Crystal record: Pt2GeSi (Pm)

The starting structure is that of PtSi (Pnma), with 1/2 of the Si replaced by Ge in one ordered arrangement.

Structure relaxed by PBEsol in our DFT code. Relaxed separately: the machine-learned potential PET-MAD-S 1.6.

Computing times, on virtual CPUs of a shared Intel Xeon (Granite Rapids) server
Method | k-points | One run
PBEsol (our DFT code) | 5×8×3 | 4.3 min on 2 CPUs
LAK (VASP) | 5×8×3 | not given
PET-MAD-S 1.6 | n/a | under 1 s on 1 CPU
One run is the wall time to compute the 16-atom cell from scratch, at fixed geometry with those k-points, plus any analysis of its bands, orbitals and charges, which differs between methods.

The density of states is a broadened average over interpolated bands, and can be 20% or more from the value at the Fermi level itself. The k-mesh alone can make changes of about 3% in the density of states, so its trend here is hardly resolved.

The crystal is monoclinic (Pm). Its primitive cell in POSCAR format:
Pt2GeSi
1.0
5.6843 0 -0.0093
0 3.6349 0
-0.0195 0 12.0351
Si Ge Pt
4 4 8
Direct
0.1834 0 0.2105
0.8179 0.5 0.2916
0.6827 0 0.5417
0.817 0.5 0.7928
0.6821 0 0.0453
0.3167 0.5 0.4579
0.3167 0.5 0.9557
0.1831 0 0.7056
0.5007 0 0.345
0.4974 0.5 0.1614
0.9878 0 0.3997
0.0059 0.5 0.1041
0.5121 0 0.8412
0.5113 0.5 0.6524
0.9967 0 0.9019
0.9884 0.5 0.5933

Property | PBEsol | PET-MAD-S 1.6
Formation energy (eV/atom) | −0.620 | −0.576
Volume per atom (Å³) | 15.54 | 15.80
Density of states within 0.4 eV of E_F (states/eV per atom) | 0.26 | n/a

It has no band gap in PBEsol.

At 0 K, PET-MAD-S 1.6 finds a vibration that is very soft or unstable.